Relaxed structures: Cu2ZrS3

Films of Cu2ZrS3 were cut with (001), (100) or (110) faces. Each has the bulk's composition, and bare surfaces. Indices refer to the conventional cell of the ordered crystal (C2/m). The in-plane lattice was held at the bulk's, and all atoms relaxed.

Cu2ZrS3 (C2/m), relaxed in r2SCAN+D3(BJ)-ATM:
{"group": "C2/m", "cell": {"a": 18.333, "b": 3.739, "c": 6.478, "beta": 95.26}, "sites": [["Cu", "4i", 0.0424, 0, 0.1763], ["Cu", "4i", 0.204, 0.5, 0.4575], ["S", "4i", 0.0832, 0.5, 0.3513], ["S", "4i", 0.0844, 0, 0.8385], ["S", "4i", 0.2421, 0, 0.2199], ["Zr", "4i", 0.1488, 0.5, 0.0372]]}

The (001) surface of Cu2ZrS3 (C2/m), 12.8 Å film, relaxed in HSE06:
24
Lattice="3.7657 0 0 -1.8828 9.2115 0 0 0 25.1895" pbc="T T F"
Cu 0 4.839 6.687
S 0 7.146 7.025
S 1.883 4.218 7.89
Cu 1.883 7.889 8.11
S 0 1.057 8.262
Zr 0 5.877 9.123
Zr 1.883 2.108 9.55
S 1.883 6.941 10.349
Cu 0 0.065 10.427
S 0 3.7 10.722
S 1.883 0.716 11.555
Cu 1.883 2.819 12.366
Cu 0 4.517 12.824
S 0 6.62 13.634
S 1.883 3.636 14.467
S 0 0.395 14.84
Cu 1.883 7.271 14.763
Zr 0 5.228 15.639
Zr 1.883 1.459 16.067
S 1.883 6.279 16.928
Cu 1.883 8.659 17.079
S 0 3.118 17.299
S 1.883 0.19 18.164
Cu 1.883 2.497 18.502

The (001) surface of Cu2ZrS3 (C2/m), 12.8 Å film, relaxed in PBEsol:
24
Lattice="3.7039 0 0 -1.8519 9.1219 0 0 0 25.1895" pbc="T T F"
Cu 0 4.859 6.892
S 0 7.122 7.171
S 1.852 4.179 7.975
S 0 0.988 8.306
Cu 1.852 7.796 8.286
Zr 0 5.84 9.291
Zr 1.852 2.078 9.58
Cu 0 0.101 10.482
S 1.852 6.934 10.509
S 0 3.662 10.812
S 1.852 0.705 11.631
Cu 1.852 2.864 12.257
Cu 0 4.401 12.933
S 0 6.56 13.558
S 1.852 3.603 14.378
S 0 0.331 14.681
Cu 1.852 7.163 14.708
Zr 0 5.187 15.61
Zr 1.852 1.425 15.898
S 1.852 6.277 16.883
Cu 1.852 8.591 16.903
S 0 3.086 17.215
S 1.852 0.142 18.018
Cu 1.852 2.406 18.297

The (001) surface of Cu2ZrS3 (C2/m), 12.8 Å film, relaxed in r2SCAN:
24
Lattice="3.7541 0 0 -1.877 9.2114 0 0 0 25.1895" pbc="T T F"
Cu 0 4.914 6.818
S 0 7.201 7.106
S 1.877 4.235 7.902
Cu 1.877 7.9 8.199
S 0 1.03 8.279
Zr 0 5.911 9.225
Zr 1.877 2.124 9.542
S 1.877 7.006 10.433
Cu 0 0.106 10.461
S 0 3.718 10.775
S 1.877 0.737 11.586
Cu 1.877 2.875 12.296
Cu 0 4.461 12.893
S 0 6.599 13.604
S 1.877 3.618 14.414
Cu 1.877 7.23 14.729
S 0 0.33 14.757
Zr 0 5.212 15.647
Zr 1.877 1.425 15.964
S 1.877 6.306 16.911
Cu 1.877 8.647 16.99
S 0 3.101 17.287
S 1.877 0.135 18.083
Cu 1.877 2.422 18.372

The (001) surface of Cu2ZrS3 (C2/m), 12.8 Å film, relaxed in r2SCAN+D3(BJ)-ATM:
24
Lattice="3.7385 0 0 -1.8692 9.166 0 0 0 25.1895" pbc="T T F"
Cu 0 4.857 6.844
S 0 7.139 7.139
S 1.869 4.177 7.932
Cu 1.869 7.829 8.245
S 0 0.988 8.304
Zr 0 5.846 9.255
Zr 1.869 2.076 9.569
Cu 0 0.068 10.497
S 1.869 6.932 10.474
S 0 3.666 10.795
S 1.869 0.701 11.621
Cu 1.869 2.85 12.297
Cu 0 4.45 12.893
S 0 6.599 13.569
S 1.869 3.634 14.394
S 0 0.368 14.716
Cu 1.869 7.232 14.693
Zr 0 5.224 15.62
Zr 1.869 1.454 15.934
S 1.869 6.312 16.886
Cu 1.869 8.637 16.945
S 0 3.123 17.257
S 1.869 0.161 18.05
Cu 1.869 2.442 18.345

The (100) surface of Cu2ZrS3 (C2/m), 9.1 Å film, relaxed in HSE06:
12
Lattice="3.7657 0 0 0 6.68 0 0 0 20.5011" pbc="T T F"
Cu 0 5.602 6.69
S 1.883 4.524 7.17
S 0 1.133 7.256
Zr 1.883 0.036 8.427
Cu 1.883 3.923 9.353
S 0 5.668 10.119
S 1.883 1.922 10.382
Cu 0 3.667 11.148
Zr 0 0.873 12.074
S 1.883 6.456 13.245
S 0 3.065 13.331
Cu 1.883 1.987 13.811

The (100) surface of Cu2ZrS3 (C2/m), 9.1 Å film, relaxed in PBEsol:
12
Lattice="3.7039 0 0 0 6.4412 0 0 0 20.5011" pbc="T T F"
Cu 0 5.368 6.766
S 0 1.145 7.169
S 1.852 4.276 7.214
Zr 1.852 0.098 8.405
Cu 1.852 3.932 9.446
S 0 5.432 10.117
S 1.852 1.886 10.384
Cu 0 3.386 11.055
Zr 0 0.779 12.096
S 0 3.042 13.287
S 1.852 6.173 13.332
Cu 1.852 1.95 13.735

The (100) surface of Cu2ZrS3 (C2/m), 9.1 Å film, relaxed in r2SCAN:
12
Lattice="3.7541 0 0 0 6.57 0 0 0 20.5011" pbc="T T F"
Cu 0 5.459 6.741
S 0 1.113 7.168
S 1.877 4.386 7.197
Zr 1.877 0.072 8.402
Cu 1.877 3.951 9.421
S 0 5.547 10.127
S 1.877 1.917 10.374
Cu 0 3.513 11.08
Zr 0 0.822 12.099
S 0 3.078 13.304
S 1.877 6.351 13.333
Cu 1.877 2.006 13.76

The (100) surface of Cu2ZrS3 (C2/m), 9.1 Å film, relaxed in r2SCAN+D3(BJ)-ATM:
12
Lattice="3.7385 0 0 0 6.4787 0 0 0 20.5011" pbc="T T F"
Cu 0 5.394 6.736
S 0 1.141 7.158
S 1.869 4.319 7.197
Zr 1.869 0.1 8.393
Cu 1.869 3.921 9.43
S 0 5.47 10.114
S 1.869 1.89 10.387
Cu 0 3.439 11.071
Zr 0 0.782 12.108
S 0 3.042 13.304
S 1.869 6.219 13.344
Cu 1.869 1.967 13.765

The (110) surface of Cu2ZrS3 (C2/m), 10.9 Å film, relaxed in HSE06:
36
Lattice="6.6799 0.011 0 -0.8944 9.3592 0 0 0 23.2808" pbc="T T F"
S 3.867 7.862 6.124
S 0.857 5.108 6.893
Zr 5.674 6.746 7.233
Cu 2.07 7.03 7.19
S 5.535 2.127 7.619
Cu 4.282 9.254 7.902
Cu 0.822 1.186 8.22
S 0.407 8.365 8.35
Cu 2.582 4.745 8.508
Zr -0.058 3.675 9.022
S 4.639 5.587 9.081
S 2.137 2.635 9.363
S 3.682 8.887 10.101
Cu 2.989 6.755 10.465
Zr 5.781 7.767 10.59
S 0.966 5.836 10.687
S 5.535 3.002 11.26
Cu 1.144 2.281 11.441
Cu 5.541 0.721 11.84
S 0.256 9.359 12.02
S 4.824 6.525 12.594
Zr 0.009 4.594 12.691
Cu 2.801 5.606 12.816
S 2.108 3.474 13.18
S 4.548 0.367 13.918
S 1.151 6.774 14.2
Zr 5.848 8.687 14.258
Cu 3.208 7.616 14.773
S 5.383 3.996 14.931
Cu 5.863 1.816 15.061
Cu 1.508 3.107 15.379
S 1.149 0.875 15.662
Zr 0.116 5.616 16.047
Cu 3.721 5.331 16.091
S 4.933 7.254 16.388
S 1.923 4.499 17.157

The (110) surface of Cu2ZrS3 (C2/m), 10.9 Å film, relaxed in PBEsol:
36
Lattice="6.4412 -0.0005 0 -0.8775 9.2665 0 0 0 23.2808" pbc="T T F"
S 3.752 7.843 6.198
S 0.952 5.008 6.987
Zr 5.539 6.656 7.288
Cu 2.106 6.916 7.338
S 5.367 2.007 7.664
Cu 4.233 9.078 8.043
Cu 0.861 1.151 8.366
S 0.538 8.29 8.383
Cu 2.432 4.785 8.77
Zr -0.07 3.62 9.093
S 4.496 5.536 9.149
S 2.156 2.597 9.475
S 3.473 8.826 10.138
Cu 2.977 6.665 10.538
Zr 5.621 7.72 10.539
S 0.969 5.754 10.726
S 5.237 2.915 11.272
Cu 1.057 2.266 11.447
Cu 5.384 0.694 11.833
S 1.204 0.046 12.008
S 4.595 6.473 12.555
Zr -0.058 4.507 12.742
Cu 2.587 5.562 12.743
S 2.091 3.401 13.143
S 4.285 0.363 13.805
S 1.067 6.691 14.132
Zr -0.808 8.608 14.188
Cu 3.132 7.442 14.511
Cu 5.58 1.809 14.915
S 5.025 3.936 14.898
Cu 1.33 3.149 15.238
S 1.074 0.953 15.616
Cu 3.458 5.311 15.943
Zr 0.024 5.571 15.993
S 4.611 7.219 16.294
S 1.811 4.384 17.083

The (110) surface of Cu2ZrS3 (C2/m), 10.9 Å film, relaxed in r2SCAN:
36
Lattice="6.57 -0.0221 0 -0.926 9.3551 0 0 0 23.2808" pbc="T T F"
S 3.749 7.891 6.155
S 0.868 5.098 6.915
Zr 5.564 6.726 7.235
Cu 2.036 7.012 7.272
S 5.441 2.025 7.6
Cu 4.169 9.183 7.986
Cu 0.818 1.168 8.269
S 0.442 8.381 8.343
Cu 2.472 4.782 8.593
Zr -0.107 3.655 9.027
S 4.526 5.555 9.09
S 2.117 2.628 9.393
S 3.545 8.859 10.134
Cu 2.973 6.693 10.491
Zr 5.696 7.756 10.565
S 0.946 5.822 10.706
S 5.381 2.921 11.26
Cu 1.095 2.289 11.434
Cu 5.465 0.677 11.847
S 1.179 0.045 12.021
S 4.688 6.499 12.574
Zr -0.062 4.565 12.716
Cu 2.661 5.628 12.79
S 2.089 3.462 13.147
S 4.443 0.339 13.887
S 1.108 6.766 14.191
Zr -0.829 8.688 14.254
Cu 3.162 7.539 14.687
S 5.192 3.94 14.938
Cu 5.742 1.798 15.012
Cu 1.465 3.138 15.295
S 1.119 0.941 15.681
Cu 3.598 5.309 16.009
Zr 0.07 5.595 16.046
S 4.766 7.224 16.366
S 1.885 4.43 17.126

The (110) surface of Cu2ZrS3 (C2/m), 10.9 Å film, relaxed in r2SCAN+D3(BJ)-ATM:
36
Lattice="6.4786 0.0148 0 -0.8621 9.3147 0 0 0 23.2808" pbc="T T F"
S 3.75 7.918 6.148
S 0.92 5.06 6.92
Zr 5.543 6.736 7.237
Cu 2.095 6.969 7.285
S 5.375 2.062 7.594
Cu 4.154 9.188 8.001
Cu 0.838 1.164 8.273
S 0.514 8.341 8.355
Cu 2.477 4.768 8.637
Zr -0.081 3.639 9.037
S 4.505 5.586 9.1
S 2.139 2.606 9.41
S 3.52 8.881 10.139
Cu 2.978 6.719 10.526
Zr 5.669 7.772 10.559
S 0.979 5.787 10.713
S 5.295 2.953 11.254
Cu 1.101 2.267 11.432
Cu 5.384 0.725 11.849
S 1.19 0.039 12.027
S 4.644 6.519 12.568
Zr -0.046 4.535 12.722
Cu 2.645 5.587 12.754
S 2.103 3.425 13.142
S 4.346 0.386 13.871
S 1.118 6.721 14.181
Zr -0.775 8.653 14.244
Cu 3.146 7.538 14.644
S 5.109 3.965 14.926
Cu 5.647 1.828 15.008
Cu 1.469 3.118 15.279
S 1.11 0.93 15.687
Cu 3.528 5.337 15.995
Zr 0.08 5.57 16.044
S 4.703 7.246 16.361
S 1.873 4.389 17.133
